Relaxed structures: HfSn3O8

Biaxial strain was applied to HfSn3O8 in the (001) plane. Positive strain is tensile. Indices refer to the conventional cell of the ordered crystal (C2/m). On the tetragonal axes of the simpler crystal in which Sn and Hf aren't told apart, (001) is of the type {100}. The atoms and the rest of the lattice relaxed, so that the only stress is the imposed one.

HfSn3O8 (C2/m), +0.8% biaxial strain in the (001) plane, relaxed in PBEsol (VASP):
{"group": "C2/m", "cell": {"a": 9.642, "b": 6.483, "c": 4.736, "beta": 90.19}, "sites": [["Hf", "2c", 0, 0, 0.5], ["O", "4i", 0.1536, 0, 0.1932], ["O", "4i", 0.1539, 0.5, 0.1992], ["O", "8j", 0.0961, 0.2489, 0.6958], ["Sn", "2d", 0, 0.5, 0.5], ["Sn", "4e", 0.25, 0.25, 0]]}

HfSn3O8 (C2/m), +1.6% biaxial strain in the (001) plane, relaxed in PBEsol (VASP):
{"group": "C2/m", "cell": {"a": 9.718, "b": 6.534, "c": 4.686, "beta": 90.23}, "sites": [["Hf", "2c", 0, 0, 0.5], ["O", "4i", 0.1545, 0, 0.1942], ["O", "4i", 0.1547, 0.5, 0.2006], ["O", "8j", 0.0952, 0.2488, 0.6968], ["Sn", "2d", 0, 0.5, 0.5], ["Sn", "4e", 0.25, 0.25, 0]]}

HfSn3O8 (C2/m), +2.4% biaxial strain in the (001) plane, relaxed in PBEsol (VASP):
{"group": "C2/m", "cell": {"a": 9.795, "b": 6.585, "c": 4.637, "beta": 90.27}, "sites": [["Hf", "2c", 0, 0, 0.5], ["O", "4i", 0.155, 0, 0.1947], ["O", "4i", 0.1551, 0.5, 0.2012], ["O", "8j", 0.0946, 0.2486, 0.6972], ["Sn", "2d", 0, 0.5, 0.5], ["Sn", "4e", 0.25, 0.25, 0]]}

HfSn3O8 (C2/m), +2.4% biaxial strain in the (001) plane, other dimensions held, relaxed in PBEsol (VASP):
{"group": "C2/m", "cell": {"a": 9.795, "b": 6.585, "c": 4.787, "beta": 90.15}, "sites": [["Hf", "2c", 0, 0, 0.5], ["O", "4i", 0.1539, 0, 0.1927], ["O", "4i", 0.154, 0.5, 0.1977], ["O", "8j", 0.0956, 0.2482, 0.6943], ["Sn", "2d", 0, 0.5, 0.5], ["Sn", "4e", 0.25, 0.25, 0]]}
